Relaxed structures: In2BSb3

A uniaxial stress strained In2BSb3 along [001]. Positive strain is tensile. Indices refer to the conventional cell of the ordered crystal (Imm2). The atoms and the rest of the lattice relaxed, so that the only stress is the imposed one.

In2BSb3 (Imm2), relaxed in PBE+D3(BJ) (CP2K):
{"group": "Imm2", "cell": {"a": 4.238, "b": 12.916, "c": 6.254}, "sites": [["B", "2b", 0, 0.5, 0.995], ["In", "4d", 0, 0.1604, 0.9961], ["Sb", "2a", 0, 0, 0.6873], ["Sb", "4d", 0, 0.3548, 0.7878]]}

In2BSb3 (Imm2), -2.4% uniaxial strain along [001], relaxed in r2SCAN (VASP):
{"group": "Imm2", "cell": {"a": 4.3, "b": 13.034, "c": 6.092}, "sites": [["B", "2b", 0, 0.5, 0.0062], ["In", "4d", 0, 0.1619, 0.0026], ["Sb", "2a", 0, 0, 0.3095], ["Sb", "4d", 0, 0.3545, 0.2145]]}

In2BSb3 (Imm2), -2.4% uniaxial strain along [001], relaxed in PBEsol (VASP):
{"group": "Imm2", "cell": {"a": 4.262, "b": 12.955, "c": 6.062}, "sites": [["B", "2b", 0, 0.5, 0.0041], ["In", "4d", 0, 0.1615, 0.0038], ["Sb", "2a", 0, 0, 0.312], ["Sb", "4d", 0, 0.3548, 0.2131]]}

In2BSb3 (Imm2), -2.4% uniaxial strain along [001], relaxed in PBE+D3(BJ) (CP2K):
{"group": "Imm2", "cell": {"a": 4.276, "b": 13.021, "c": 6.104}, "sites": [["B", "2b", 0, 0.5, 0.0042], ["In", "4d", 0, 0.1616, 0.0044], ["Sb", "2a", 0, 0, 0.312], ["Sb", "4d", 0, 0.3552, 0.2125]]}

In2BSb3 (Imm2), -1.2% uniaxial strain along [001], relaxed in r2SCAN (VASP):
{"group": "Imm2", "cell": {"a": 4.281, "b": 12.985, "c": 6.167}, "sites": [["B", "2b", 0, 0.5, 0.0065], ["In", "4d", 0, 0.1614, 0.0025], ["Sb", "2a", 0, 0, 0.3097], ["Sb", "4d", 0, 0.3544, 0.2144]]}

In2BSb3 (Imm2), -1.2% uniaxial strain along [001], relaxed in PBEsol (VASP):
{"group": "Imm2", "cell": {"a": 4.242, "b": 12.904, "c": 6.137}, "sites": [["B", "2b", 0, 0.5, 0.0045], ["In", "4d", 0, 0.161, 0.0036], ["Sb", "2a", 0, 0, 0.3122], ["Sb", "4d", 0, 0.3547, 0.2131]]}

In2BSb3 (Imm2), -1.2% uniaxial strain along [001], relaxed in PBE+D3(BJ) (CP2K):
{"group": "Imm2", "cell": {"a": 4.256, "b": 12.968, "c": 6.179}, "sites": [["B", "2b", 0, 0.5, 0.9954], ["In", "4d", 0, 0.161, 0.9958], ["Sb", "2a", 0, 0, 0.6877], ["Sb", "4d", 0, 0.355, 0.7876]]}

In2BSb3 (Imm2), +1.2% uniaxial strain along [001], relaxed in r2SCAN (VASP):
{"group": "Imm2", "cell": {"a": 4.246, "b": 12.889, "c": 6.317}, "sites": [["B", "2b", 0, 0.5, 0.9929], ["In", "4d", 0, 0.1605, 0.9979], ["Sb", "2a", 0, 0, 0.6897], ["Sb", "4d", 0, 0.3541, 0.7858]]}

In2BSb3 (Imm2), +1.2% uniaxial strain along [001], relaxed in PBEsol (VASP):
{"group": "Imm2", "cell": {"a": 4.206, "b": 12.804, "c": 6.286}, "sites": [["B", "2b", 0, 0.5, 0.0051], ["In", "4d", 0, 0.16, 0.0032], ["Sb", "2a", 0, 0, 0.3127], ["Sb", "4d", 0, 0.3544, 0.2129]]}

In2BSb3 (Imm2), +1.2% uniaxial strain along [001], relaxed in PBE+D3(BJ) (CP2K):
{"group": "Imm2", "cell": {"a": 4.219, "b": 12.868, "c": 6.329}, "sites": [["B", "2b", 0, 0.5, 0.9947], ["In", "4d", 0, 0.1599, 0.9963], ["Sb", "2a", 0, 0, 0.6869], ["Sb", "4d", 0, 0.3547, 0.788]]}

In2BSb3 (Imm2), +2.4% uniaxial strain along [001], relaxed in r2SCAN (VASP):
{"group": "Imm2", "cell": {"a": 4.231, "b": 12.842, "c": 6.392}, "sites": [["B", "2b", 0, 0.5, 0.0074], ["In", "4d", 0, 0.16, 0.0018], ["Sb", "2a", 0, 0, 0.3107], ["Sb", "4d", 0, 0.354, 0.2141]]}

In2BSb3 (Imm2), +2.4% uniaxial strain along [001], relaxed in PBEsol (VASP):
{"group": "Imm2", "cell": {"a": 4.189, "b": 12.758, "c": 6.36}, "sites": [["B", "2b", 0, 0.5, 0.0054], ["In", "4d", 0, 0.1595, 0.003], ["Sb", "2a", 0, 0, 0.3131], ["Sb", "4d", 0, 0.3543, 0.2127]]}

In2BSb3 (Imm2), +2.4% uniaxial strain along [001], relaxed in PBE+D3(BJ) (CP2K):
{"group": "Imm2", "cell": {"a": 4.201, "b": 12.822, "c": 6.404}, "sites": [["B", "2b", 0, 0.5, 0.0057], ["In", "4d", 0, 0.1593, 0.0035], ["Sb", "2a", 0, 0, 0.3136], ["Sb", "4d", 0, 0.3545, 0.2118]]}

In2BSb3 (Imm2), +2.4% uniaxial strain along [001], other dimensions held, relaxed in r2SCAN (VASP):
{"group": "Imm2", "cell": {"a": 4.263, "b": 12.935, "c": 6.392}, "sites": [["B", "2b", 0, 0.5, 0.0081], ["In", "4d", 0, 0.1602, 0.0015], ["Sb", "2a", 0, 0, 0.3104], ["Sb", "4d", 0, 0.3541, 0.2142]]}

In2BSb3 (Imm2), +2.4% uniaxial strain along [001], other dimensions held, relaxed in PBEsol (VASP):
{"group": "Imm2", "cell": {"a": 4.224, "b": 12.853, "c": 6.36}, "sites": [["B", "2b", 0, 0.5, 0.0062], ["In", "4d", 0, 0.1598, 0.0026], ["Sb", "2a", 0, 0, 0.3129], ["Sb", "4d", 0, 0.3544, 0.2129]]}

In2BSb3 (Imm2), +2.4% uniaxial strain along [001], other dimensions held, relaxed in PBE+D3(BJ) (CP2K):
{"group": "Imm2", "cell": {"a": 4.238, "b": 12.916, "c": 6.404}, "sites": [["B", "2b", 0, 0.5, 0.0064], ["In", "4d", 0, 0.1595, 0.0031], ["Sb", "2a", 0, 0, 0.3135], ["Sb", "4d", 0, 0.3546, 0.2119]]}
